Relaxed structures: Mg2HfO4

In Mg2HfO4, every Hf atom was replaced by Ti or Sn. Each began in the structure of Mg2HfO4, and the atoms and the lattice relaxed within its symmetry.

Mg2HfO4 (C2/m), relaxed in WC (Quantum ESPRESSO):
{"group": "C2/m", "cell": {"a": 11.034, "b": 3.3, "c": 5.135, "beta": 106.52}, "sites": [["Hf", "2a", 0, 0, 0], ["Mg", "4i", 0.1461, 0.5, 0.5229], ["O", "4i", 0.0519, 0.5, 0.795], ["O", "4i", 0.163, 0, 0.3202]]}

Mg2HfO4 (C2/m), relaxed in r2SCAN+D3(BJ) (our DFT code):
{"group": "C2/m", "cell": {"a": 10.93, "b": 3.293, "c": 5.12, "beta": 106.29}, "sites": [["Hf", "2a", 0, 0, 0], ["Mg", "4i", 0.1459, 0.5, 0.521], ["O", "4i", 0.052, 0.5, 0.7933], ["O", "4i", 0.1634, 0, 0.3205]]}

Mg2TiO4 (C2/m), unstable to distortion according to a learned potential, relaxed in r2SCAN+D3(BJ) (our DFT code):
{"group": "C2/m", "cell": {"a": 10.884, "b": 3.132, "c": 4.965, "beta": 108.52}, "sites": [["Mg", "4i", 0.1438, 0.5, 0.5255], ["O", "4i", 0.0488, 0.5, 0.7982], ["O", "4i", 0.162, 0, 0.3025], ["Ti", "2a", 0, 0, 0]]}

Mg2TiO4 (C2/m), unstable to distortion according to a learned potential, relaxed in LDA (SIESTA):
{"group": "C2/m", "cell": {"a": 10.93, "b": 3.111, "c": 4.944, "beta": 108.84}, "sites": [["Mg", "4i", 0.1438, 0.5, 0.5281], ["O", "4i", 0.047, 0.5, 0.7976], ["O", "4i", 0.1624, 0, 0.2998], ["Ti", "2a", 0, 0, 0]]}

Mg2SnO4 (C2/m), relaxed in r2SCAN (our DFT code):
{"group": "C2/m", "cell": {"a": 10.98, "b": 3.289, "c": 5.14, "beta": 108.02}, "sites": [["Mg", "4i", 0.1448, 0.5, 0.5261], ["O", "4i", 0.0519, 0.5, 0.7954], ["O", "4i", 0.1617, 0, 0.3245], ["Sn", "2a", 0, 0, 0]]}

Mg2SnO4 (C2/m), relaxed in PBEsol (our DFT code):
{"group": "C2/m", "cell": {"a": 11.023, "b": 3.299, "c": 5.155, "beta": 108.24}, "sites": [["Mg", "4i", 0.1442, 0.5, 0.5256], ["O", "4i", 0.0512, 0.5, 0.7944], ["O", "4i", 0.1621, 0, 0.3251], ["Sn", "2a", 0, 0, 0]]}

Mg2SnO4 (C2/m), relaxed in WC (Quantum ESPRESSO):
{"group": "C2/m", "cell": {"a": 11.04, "b": 3.303, "c": 5.162, "beta": 108.21}, "sites": [["Mg", "4i", 0.1443, 0.5, 0.5258], ["O", "4i", 0.0514, 0.5, 0.7945], ["O", "4i", 0.1621, 0, 0.3254], ["Sn", "2a", 0, 0, 0]]}

Mg2SnO4 (C2/m), relaxed in r2SCAN+D3(BJ) (our DFT code):
{"group": "C2/m", "cell": {"a": 10.936, "b": 3.278, "c": 5.126, "beta": 107.94}, "sites": [["Mg", "4i", 0.1447, 0.5, 0.5256], ["O", "4i", 0.052, 0.5, 0.795], ["O", "4i", 0.162, 0, 0.3237], ["Sn", "2a", 0, 0, 0]]}

Mg2SnO4 (C2/m), relaxed in HSE06 (VASP):
{"group": "C2/m", "cell": {"a": 10.971, "b": 3.289, "c": 5.132, "beta": 108.01}, "sites": [["Mg", "4i", 0.1449, 0.5, 0.5262], ["O", "4i", 0.0521, 0.5, 0.7961], ["O", "4i", 0.1613, 0, 0.3248], ["Sn", "2a", 0, 0, 0]]}

Mg2SnO4 (C2/m), relaxed in LDA (SIESTA):
{"group": "C2/m", "cell": {"a": 10.988, "b": 3.299, "c": 5.146, "beta": 108.46}, "sites": [["Mg", "4i", 0.1435, 0.5, 0.5255], ["O", "4i", 0.0492, 0.5, 0.7911], ["O", "4i", 0.1629, 0, 0.3279], ["Sn", "2a", 0, 0, 0]]}

Mg2TiO4 (C2/m), held on the lattice of Mg2HfO4, relaxed in r2SCAN (our DFT code):
{"group": "C2/m", "cell": {"a": 10.978, "b": 3.302, "c": 5.133, "beta": 106.39}, "sites": [["Mg", "4i", 0.1412, 0.5, 0.5141], ["O", "4i", 0.0487, 0.5, 0.8015], ["O", "4i", 0.1574, 0, 0.3059], ["Ti", "2a", 0, 0, 0]]}

Mg2TiO4 (C2/m), held on the lattice of Mg2HfO4, relaxed in r2SCAN+D3(BJ) (our DFT code):
{"group": "C2/m", "cell": {"a": 10.93, "b": 3.293, "c": 5.12, "beta": 106.29}, "sites": [["Mg", "4i", 0.1414, 0.5, 0.514], ["O", "4i", 0.0488, 0.5, 0.8012], ["O", "4i", 0.1579, 0, 0.3052], ["Ti", "2a", 0, 0, 0]]}

Mg2TiO4 (C2/m), held on the lattice of Mg2HfO4, relaxed in LDA (SIESTA):
{"group": "C2/m", "cell": {"a": 10.945, "b": 3.264, "c": 5.096, "beta": 106.72}, "sites": [["Mg", "4i", 0.1416, 0.5, 0.5175], ["O", "4i", 0.0473, 0.5, 0.8018], ["O", "4i", 0.1584, 0, 0.3034], ["Ti", "2a", 0, 0, 0]]}
